Relaxed structures from a DFT study of La on Mg's site in MgO (Fm-3m)

They can include metastable forms, forms that only their symmetry keeps from distorting, and reference structures, such as a clean host or a free molecule. Many lattices were held, and may come from another functional.

A supercell with the defect (1 La, 31 Mg and 32 O atoms, charge +1), relaxed in r2SCAN:
64
Lattice="0 8.3859 0 -8.3859 0 0 0 0 8.3859" pbc="T T T"
O -6.123 -0.001 0
Mg -4.193 -0.001 0
O -2.263 -0.001 0
O -4.193 2.12 0
Mg -6.219 2.166 0
Mg -2.167 2.166 0
O -8.385 2.262 0
O -6.264 4.192 0
Mg -4.192 4.192 0
O -2.12 4.192 0
Mg 0.001 4.192 0
O -8.385 6.122 0
Mg -6.219 6.218 0
Mg -2.167 6.218 0
O -4.193 6.264 0
La 0 8.385 0
O -4.193 -0.001 2.121
O -6.298 2.087 2.087
Mg -4.192 2.105 2.105
O -2.087 2.086 2.087
Mg -6.28 4.192 2.105
O -4.192 4.192 2.101
Mg -2.104 4.192 2.105
O 0.001 4.192 2.121
O -6.298 6.298 2.087
Mg -4.192 6.28 2.105
O -2.086 6.298 2.087
Mg -6.219 -0.001 2.167
Mg -2.167 -0.001 2.167
Mg 0.001 2.166 2.167
Mg 0.001 6.218 2.167
O 0.001 -0.001 2.263
O -6.264 -0.001 4.193
Mg -4.192 -0.001 4.193
O -2.12 -0.001 4.193
Mg 0.001 -0.001 4.193
O -8.385 2.12 4.193
Mg -6.28 2.105 4.193
O -4.192 2.101 4.193
Mg -2.104 2.105 4.193
Mg -8.385 4.192 4.193
O -6.284 4.192 4.193
Mg -4.192 4.192 4.193
O -2.1 4.192 4.193
O -8.385 6.264 4.193
Mg -6.28 6.28 4.193
O -4.192 6.284 4.193
Mg -2.104 6.28 4.193
O 0.001 -0.001 6.123
Mg -6.219 -0.001 6.219
Mg -2.167 -0.001 6.219
Mg 0.001 2.166 6.219
Mg 0.001 6.218 6.219
O -6.298 2.086 6.299
Mg -4.192 2.104 6.281
O -2.087 2.086 6.299
Mg -6.28 4.192 6.281
O -4.192 4.192 6.285
Mg -2.104 4.192 6.28
O 0.001 4.192 6.265
O -6.298 6.298 6.299
Mg -4.192 6.28 6.28
O -2.086 6.298 6.299
O -4.193 8.385 6.265

A supercell with the defect (1 La, 107 Mg and 108 O atoms, charge +1), relaxed in r2SCAN:
216
Lattice="0 12.5789 0 -12.5789 0 0 0 0 12.5789" pbc="T T T"
O -10.298 0 0
Mg -8.317 0 0
O -6.289 0 0
Mg -4.262 0 0
O -2.281 0 0
La 0 -0.001 0
O -8.36 2.116 0
Mg -6.289 2.116 0
O -4.218 2.116 0
Mg -10.401 2.178 0
Mg -2.178 2.177 0
O 0 2.28 0
O -10.462 4.218 0
Mg -8.364 4.214 0
O -6.289 4.203 0
Mg -4.214 4.214 0
O -2.117 4.218 0
Mg 0 4.261 0
Mg -10.462 6.289 0
O -8.375 6.289 0
Mg -6.289 6.289 0
O -4.204 6.289 0
Mg -2.116 6.289 0
O 0 6.289 0
Mg 0 8.317 0
O -10.462 8.36 0
Mg -8.364 8.364 0
O -6.289 8.375 0
Mg -4.214 8.364 0
O -2.117 8.36 0
O 0 10.297 0
Mg -10.401 10.401 0
Mg -2.178 10.401 0
O -8.36 10.462 0
Mg -6.289 10.462 0
O -4.218 10.462 0
O -8.36 0 2.117
Mg -6.289 0 2.116
O -4.218 0 2.117
O -10.489 2.09 2.09
Mg -8.367 2.106 2.106
O -6.289 2.101 2.101
Mg -4.212 2.106 2.107
O -2.09 2.09 2.09
Mg -10.472 4.212 2.107
O -8.384 4.194 2.1
Mg -6.289 4.2 2.104
O -4.194 4.194 2.1
Mg -2.106 4.212 2.107
O 0 4.218 2.117
O -10.478 6.289 2.101
Mg -8.379 6.29 2.103
O -6.289 6.289 2.1
Mg -4.199 6.289 2.103
O -2.101 6.289 2.101
Mg 0 6.289 2.116
Mg -10.473 8.367 2.106
O -8.384 8.384 2.1
Mg -6.289 8.379 2.103
O -4.194 8.384 2.1
Mg -2.106 8.367 2.106
O 0 8.36 2.117
O -10.489 10.489 2.09
Mg -8.367 10.473 2.106
O -6.289 10.478 2.101
Mg -4.212 10.473 2.106
O -2.09 10.489 2.09
Mg -10.401 0 2.178
Mg -2.178 0 2.178
Mg 0 2.178 2.178
Mg 0 10.401 2.178
O 0 0 2.281
O -10.462 0 4.219
Mg -8.364 0 4.214
O -6.289 0 4.204
Mg -4.214 0 4.214
O -2.117 0 4.219
Mg -10.472 2.106 4.212
O -8.384 2.1 4.194
Mg -6.289 2.103 4.2
O -4.194 2.1 4.195
Mg -2.106 2.106 4.212
O 0 2.117 4.219
O -10.479 4.194 4.195
Mg -8.381 4.198 4.198
O -6.289 4.195 4.195
Mg -4.197 4.198 4.198
O -2.1 4.194 4.195
Mg 0 4.214 4.214
Mg -10.475 6.289 4.2
O -8.384 6.289 4.195
Mg -6.289 6.289 4.197
O -4.195 6.289 4.195
Mg -2.103 6.289 4.2
O 0 6.289 4.204
O -10.479 8.384 4.194
Mg -8.381 8.381 4.198
O -6.289 8.384 4.195
Mg -4.198 8.381 4.198
O -2.1 8.384 4.194
Mg 0 8.364 4.214
Mg -10.473 10.473 4.212
O -8.384 10.479 4.194
Mg -6.289 10.475 4.199
O -4.194 10.479 4.194
Mg -2.106 10.472 4.212
O 0 10.462 4.219
Mg 0 0 4.261
Mg -10.462 0 6.289
O -8.375 0 6.289
Mg -6.289 0 6.289
O -4.204 0 6.289
Mg -2.116 0 6.289
O 0 0 6.289
O -10.478 2.101 6.29
Mg -8.379 2.103 6.29
O -6.289 2.1 6.29
Mg -4.199 2.103 6.29
O -2.101 2.101 6.29
Mg 0 2.116 6.29
Mg -10.475 4.199 6.29
O -8.384 4.195 6.29
Mg -6.289 4.197 6.29
O -4.195 4.195 6.29
Mg -2.103 4.199 6.29
O 0 4.204 6.29
O -10.478 6.289 6.289
Mg -8.381 6.289 6.289
O -6.289 6.289 6.289
Mg -4.197 6.289 6.289
O -2.1 6.289 6.289
Mg 0 6.289 6.289
Mg -10.475 8.379 6.289
O -8.384 8.384 6.289
Mg -6.289 8.381 6.289
O -4.195 8.384 6.289
Mg -2.103 8.379 6.289
O 0 8.375 6.289
O -10.478 10.478 6.289
Mg -8.379 10.475 6.289
O -6.289 10.478 6.289
Mg -4.199 10.475 6.289
O -2.101 10.478 6.289
Mg 0 10.462 6.289
Mg 0 0 8.317
O -10.462 0 8.36
Mg -8.364 0 8.365
O -6.289 0 8.375
Mg -4.214 -0.001 8.365
O -2.117 0 8.36
Mg -10.472 2.106 8.367
O -8.384 2.099 8.385
Mg -6.289 2.103 8.38
O -4.194 2.099 8.385
Mg -2.106 2.106 8.367
O 0 2.117 8.36
O -10.479 4.194 8.385
Mg -8.381 4.197 8.381
O -6.289 4.194 8.384
Mg -4.198 4.197 8.381
O -2.1 4.194 8.385
Mg 0 4.214 8.365
Mg -10.475 6.289 8.379
O -8.384 6.289 8.384
Mg -6.289 6.289 8.382
O -4.195 6.289 8.384
Mg -2.103 6.289 8.379
O 0 6.289 8.375
O -10.479 8.384 8.384
Mg -8.381 8.381 8.381
O -6.289 8.384 8.384
Mg -4.198 8.381 8.381
O -2.1 8.384 8.384
Mg 0 8.364 8.364
Mg -10.473 10.472 8.367
O -8.384 10.479 8.384
Mg -6.289 10.475 8.379
O -4.194 10.479 8.384
Mg -2.106 10.472 8.367
O 0 10.462 8.36
O 0 0 10.298
Mg -10.401 0 10.401
Mg -2.178 -0.001 10.401
Mg 0 2.177 10.401
Mg 0 10.4 10.401
O -8.36 0 10.462
Mg -6.289 -0.001 10.463
O -4.218 -0.001 10.462
O -10.489 2.089 10.489
Mg -8.367 2.106 10.473
O -6.289 2.1 10.478
Mg -4.212 2.106 10.473
O -2.09 2.089 10.489
Mg -10.472 4.212 10.473
O -8.384 4.194 10.479
Mg -6.289 4.199 10.476
O -4.194 4.194 10.479
Mg -2.106 4.211 10.473
O 0 4.218 10.462
O -10.478 6.289 10.478
Mg -8.379 6.289 10.475
O -6.289 6.289 10.479
Mg -4.199 6.289 10.475
O -2.101 6.289 10.478
Mg 0 6.289 10.463
Mg -10.473 8.367 10.472
O -8.384 8.384 10.479
Mg -6.289 8.379 10.475
O -4.194 8.384 10.479
Mg -2.106 8.367 10.472
O 0 8.36 10.462
O -10.489 10.489 10.489
Mg -8.367 10.472 10.473
O -6.289 10.478 10.478
Mg -4.212 10.472 10.472
O -2.09 10.489 10.489

A supercell with the defect (1 La, 31 Mg and 32 O atoms, charge +1), relaxed in HSE06 with r2SCAN's correction to the forces for the k-mesh:
64
Lattice="0 8.3936 0 -8.3936 0 0 0 0 8.3936" pbc="T T T"
O -6.133 -0.001 0
O -2.26 -0.001 0
O -4.196 2.122 0
Mg -6.224 2.168 0
Mg -2.169 2.168 0
O 0.001 2.259 0
O -6.27 4.196 0
Mg -4.196 4.196 0
O -2.122 4.196 0
Mg 0.001 4.196 0
O 0.001 6.132 0
Mg -6.224 6.223 0
Mg -2.169 6.223 0
O -4.196 6.27 0
Mg -4.197 8.393 0
La 0 8.393 0
O -6.304 2.088 2.089
Mg -4.196 2.107 2.107
O -2.089 2.088 2.089
Mg -6.285 4.196 2.107
O -4.196 4.196 2.103
Mg -2.107 4.196 2.107
O 0.001 4.196 2.123
O -6.304 6.303 2.089
Mg -4.196 6.285 2.107
O -2.089 6.304 2.089
O -4.196 8.393 2.123
Mg -6.224 -0.001 2.17
Mg -2.169 -0.001 2.17
Mg 0.001 2.168 2.17
Mg 0.001 6.223 2.17
O 0.001 8.393 2.261
O -6.27 -0.001 4.197
Mg -6.285 2.107 4.197
O -4.196 2.102 4.197
Mg -2.107 2.107 4.197
O 0.001 2.122 4.197
Mg -8.393 4.196 4.197
O -6.29 4.196 4.197
Mg -4.196 4.196 4.197
O -2.102 4.196 4.197
Mg -6.285 6.285 4.197
O -4.196 6.29 4.197
Mg -2.107 6.285 4.197
O 0.001 6.27 4.197
Mg -4.196 8.393 4.197
O -2.122 8.393 4.197
Mg 0.001 8.393 4.197
O 0.001 -0.001 6.133
Mg -6.224 -0.001 6.225
Mg -2.169 -0.001 6.225
Mg 0.001 2.168 6.225
Mg 0.001 6.223 6.225
O -4.196 -0.001 6.271
O -6.303 2.089 6.304
Mg -4.196 2.107 6.286
O -2.089 2.088 6.304
Mg -6.285 4.196 6.286
O -4.196 4.196 6.29
Mg -2.107 4.196 6.286
O 0.001 4.196 6.271
O -6.304 6.303 6.304
Mg -4.196 6.285 6.286
O -2.089 6.303 6.304

A supercell with the defect (1 La, 31 Mg and 32 O atoms, charge +1), relaxed in PBEsol with r2SCAN's correction to the forces for the k-mesh:
64
Lattice="0 8.4158 0 -8.4158 0 0 0 0 8.4158" pbc="T T T"
O -2.263 -0.001 0
O -4.208 2.126 0
Mg -6.244 2.171 0
Mg -2.172 2.171 0
O 0.001 2.262 0
O -6.289 4.207 0
Mg -4.207 4.207 0
O -2.126 4.207 0
Mg 0.001 4.207 0
O -8.415 6.152 0
Mg -6.244 6.243 0
Mg -2.171 6.243 0
O -4.207 6.289 0
O -6.152 8.415 0
Mg -4.208 8.415 0
La 0 8.415 0
O -6.321 2.094 2.094
Mg -4.207 2.111 2.112
O -2.094 2.093 2.094
Mg -6.303 4.207 2.112
O -4.207 4.207 2.108
Mg -2.111 4.207 2.112
O 0.001 4.207 2.126
O -6.321 6.32 2.094
Mg -4.207 6.303 2.112
O -2.094 6.321 2.094
O -4.207 8.415 2.126
Mg -2.172 -0.001 2.172
Mg 0.001 2.171 2.172
Mg -8.415 6.243 2.172
Mg -6.244 8.415 2.172
O -8.415 -0.001 2.263
O -6.289 -0.001 4.208
Mg -4.207 -0.001 4.208
Mg 0.001 -0.001 4.208
Mg -6.303 2.111 4.208
O -4.207 2.107 4.208
Mg -2.111 2.111 4.208
O 0.001 2.126 4.208
O -6.307 4.207 4.208
Mg -4.207 4.207 4.208
O -2.107 4.207 4.208
Mg 0.001 4.207 4.208
Mg -6.303 6.303 4.208
O -4.207 6.307 4.208
Mg -2.111 6.303 4.208
O 0.001 6.289 4.208
O -2.126 8.415 4.208
Mg 0.001 2.171 6.244
Mg 0.001 6.243 6.244
Mg -6.244 8.415 6.244
Mg -2.171 8.415 6.244
O 0.001 8.415 6.153
O -6.321 2.094 6.321
Mg -4.207 2.111 6.303
O -2.094 2.094 6.321
Mg -6.303 4.207 6.303
O -4.207 4.207 6.308
Mg -2.111 4.207 6.303
O 0.001 4.207 6.289
O -6.321 6.32 6.321
Mg -4.207 6.303 6.303
O -2.094 6.32 6.321
O -4.208 8.415 6.289
